Relaxed structures: HfSnSi2O8

One point defect at a time was put into HfSnSi2O8: O vacancy (2-fold site); O vacancy (3-fold site). The perfect cell has 36 atoms. Its lattice was held, and the atoms relaxed.

A neutral O vacancy (2-fold site) in HfSnSi2O8 (I-4m2), 36-atom cell, relaxed in PBEsol (VASP):
35
Lattice="-6.541 0 0 0 -6.541 0 -3.2705 -3.2705 9.0213" pbc="T T T"
O -4.465 -6.545 0.382
O -2.076 -6.545 0.382
O -4.481 -3.315 1.07
O -2.059 -3.315 1.07
Si -3.27 -6.542 1.51
Hf -6.541 -3.259 1.501
O -6.541 -5.303 1.926
O -6.541 -1.197 1.907
O -3.27 -5.346 2.625
O -3.27 -1.195 2.62
Sn -3.27 -3.264 2.946
Si -6.541 -6.525 3.005
O -7.742 -3.212 3.417
O -5.34 -3.212 3.417
O -7.756 -6.529 4.099
O -5.326 -6.529 4.099
Hf -3.27 -6.539 4.517
Si -6.541 -3.197 4.534
O -3.27 -4.49 4.936
O -3.27 -2.037 4.936
O -6.541 -4.421 5.631
O -6.541 -8.569 5.716
Sn -6.541 -6.484 5.995
Si -3.27 -3.262 6.01
O -8.61 -6.545 6.407
O -4.472 -6.545 6.407
O -8.587 -3.257 7.11
O -4.495 -3.257 7.11
Si -3.27 -6.538 7.522
Hf -6.541 -3.324 7.554
O -6.541 -5.41 7.906
O -3.27 -7.743 8.63
O -3.27 -5.333 8.63
Si -6.541 -6.796 8.922
Sn -3.27 -9.806 9.02

A neutral O vacancy (3-fold site) in HfSnSi2O8 (I-4m2), 36-atom cell, relaxed in PBEsol (VASP):
35
Lattice="-6.541 0 0 0 -6.541 0 -3.2705 -3.2705 9.0213" pbc="T T T"
Sn -0.525 -6.541 0.116
O -4.138 -6.541 0.36
O -2.024 -3.27 1.049
O -4.463 -3.27 1.089
Si -3.016 -6.541 1.5
Hf -6.519 -3.27 1.496
O -6.494 -5.304 1.967
O -6.494 -1.237 1.967
O -3.121 -5.338 2.622
O -3.121 -1.203 2.622
Si -6.462 -6.541 3.029
Sn -3.261 -3.27 3.005
O -7.75 -3.27 3.366
O -5.331 -3.27 3.398
O -7.688 -6.541 4.127
O -5.239 -6.541 4.095
Hf -3.21 -6.541 4.529
Si -6.56 -3.27 4.478
O -3.328 -4.491 4.937
O -3.328 -2.05 4.937
O -6.615 -4.478 5.582
O -6.615 -2.063 5.582
Sn -6.516 -6.541 6.013
Si -3.395 -3.27 6.028
O -8.6 -6.541 6.429
O -4.46 -6.541 6.411
O -8.725 -3.27 7.107
O -4.662 -3.27 7.078
Hf -6.759 -3.27 7.418
Si -3.273 -6.541 7.54
O -6.516 -7.77 7.913
O -6.516 -5.312 7.913
O -3.278 -7.757 8.644
O -3.278 -5.325 8.644
Si -6.53 -6.541 9.002
